Crystal record: FeVAs2O8F2 (P-1)

FeVAs2O8F2 was modelled from FeVP2O8F2 (P-1) by replacing P by As.

PBEsol: plane-wave DFT (Quantum ESPRESSO), gave the structure
HSE06: hybrid DFT (VASP), at the PBEsol geometry
PET-OMat-S: machine-learned potential, relaxed for itself

Computing times, on virtual CPUs of a shared Intel Xeon server
Method | k-points | One run
PBEsol (Quantum ESPRESSO) | 6×6×4 | 5.2 min on 16 CPUs
r2SCAN (VASP) | 6×6×4 | not given
HSE06 (VASP) | 3×3×3 | not given
PET-OMat-S | n/a | under 1 s on 1 CPU
PBEsol+DMFT (w2dynamics) | 8×8×6 | not given
One run is the wall time to compute the 14-atom cell from scratch, at fixed geometry with those k-points, plus any analysis of its bands, orbitals and charges, which differs between methods. DMFT's k-points and times are for primitive cells, which can have fewer atoms, and one run covers its bands and all the iterations of its loop.

The spins were started parallel, and another order may lie lower.

The crystal is triclinic (P-1). Its primitive cell in extended XYZ format, in Å:
14
Lattice="5.1543 0.0784 0.0025 0.152 5.3045 0.0161 2.5159 2.5766 6.4474" pbc="T T T"
O 1.188 0.951 1.19
O 6.634 7.009 5.276
O 2.39 4.899 3.568
O 5.432 3.061 2.898
O 1.204 3.689 0.326
O 6.618 4.271 6.14
O 2.968 2.686 2.308
O 4.854 5.273 4.158
F 3.694 3.031 4.821
F 4.128 4.929 1.644
As 1.388 2.58 1.598
As 6.434 5.38 4.868
V 3.911 3.98 3.233
Fe 0 0 0

V has 2 F at 1.86 and 4 O at 1.81 to 1.85 Å; Fe has 2 F at 2.06 and 4 O at 1.93 to 1.95 Å; As has 4 O at 1.69 to 1.75 Å.

Property | Method and value
Band gap (eV) | PBEsol gives 0.39, HSE06 gives 2.49
Formation energy (eV/atom) | PBEsol gives −1.575
Spin moment per atom (μB) | PBEsol gives 0.36, HSE06 gives 0.36
Volume per atom (Å³) | PBEsol gives 12.57, PET-OMat-S gives 13.20
Bulk modulus (GPa) | PET-OMat-S gives 51

In PBEsol the valence edge is mainly O p and Fe d; the conduction edge is mainly V d and Fe d. Dynamical mean-field theory (PBEsol+DMFT in w2dynamics; U = 7.2 eV and J = 0.82 eV on Fe d; a static U of 2 eV on As p and 12 eV on F p and 8 eV on O p) describes the paramagnet at 600 K. Such results depend on U and J, and some true Mott insulators stay metals. The paramagnet is a metal whose carriers scatter off the localised d electrons of Fe, so no mass enhancement is given. It has unscreened d moments of up to 4.7 μB.

At 0 K, PET-OMat-S finds no imaginary vibration in a supercell of 56 atoms.